Relaxed structures: YAl3

In YAl3, a fraction x of the Al atoms was replaced by In. Every composition used one cell of 8 atoms with 6 of these sites, and the atoms and the lattice relaxed.

Y2Al5In (I4/mmm), relaxed in r2SCAN:
{"group": "I4/mmm", "cell": {"a": 6.119, "c": 8.553}, "sites": [["Al", "2a", 0, 0, 0], ["Al", "8f", 0.25, 0.25, 0.25], ["In", "2b", 0, 0, 0.5], ["Y", "4c", 0, 0.5, 0]]}

YAlIn2 (P4/mmm), relaxed in PBE:
{"group": "P4/mmm", "cell": {"a": 4.508, "c": 4.576}, "sites": [["Al", "1c", 0.5, 0.5, 0], ["In", "2e", 0, 0.5, 0.5], ["Y", "1a", 0, 0, 0]]}

Y2AlIn5 (I4/mmm), relaxed in r2SCAN:
{"group": "I4/mmm", "cell": {"a": 6.436, "c": 9.156}, "sites": [["Al", "2b", 0, 0, 0.5], ["In", "2a", 0, 0, 0], ["In", "8f", 0.25, 0.25, 0.25], ["Y", "4c", 0, 0.5, 0]]}
